Computed properties of TaNb3As3P (P1)

This crystal was built from NbP (I41md) by replacing 75% of the P by As in an ordered pattern, then replacing 25% of the Nb by Ta in an ordered pattern.

How was it computed?
VASP relaxed the cell in PBE, with PBE PAW potentials (P, As, Nb_sv, Ta_pv), a 450 eV cutoff, Gaussian smearing of 0.1 eV. A copy was also relaxed with the machine-learned potential PET-MAD-S 1.6.

Computing times, on virtual CPUs of a shared server
Method | k-points | One run
PBE (VASP) | 8×8×8 | 2.6 min on 6 CPUs
PET-MAD-S 1.6 | n/a | under 1 s on 1 CPU
One run is the wall time to compute the 8-atom cell from scratch, at fixed geometry with those k-points, plus any analysis of its bands, orbitals and charges, which differs between methods.

The formation energy's elemental references include orthorhombic P.

Where are the atoms?
{"space_group": "P1 (No. 1)", "abc_angstrom": [4.865, 4.865, 6.318], "angles": [67.38, 89.91, 89.84], "sites": [["As", "1a", 0.9974, 0.9147, 0.1649], ["As", "1a", 0.5026, 0.4204, 0.165], ["As", "1a", 0.7497, 0.9159, 0.6666], ["P", "1a", 0.2498, 0.4194, 0.6633], ["Ta", "1a", 0.0061, 0.4957, 0.9957], ["Nb", "1a", 0.4942, 0.0088, 0.9949], ["Nb", "1a", 0.7504, 0.496, 0.506], ["Nb", "1a", 0.2498, 0.9985, 0.5046]]}

Ta has 5 As at 2.60 to 2.64 and 1 P at 2.56 Å.

What does the calculation predict?
Formation energy (eV/atom): PBE gives −0.731, PET-MAD-S 1.6 gives −0.824
Volume per atom (Å³): PBE gives 17.25, PET-MAD-S 1.6 gives 17.12
Bulk modulus (GPa): PET-MAD-S 1.6 gives 159

It has no band gap in PBE.

What is known of its stability?
At 0 K, PET-MAD-S 1.6 finds no imaginary vibration in a supercell of 64 atoms.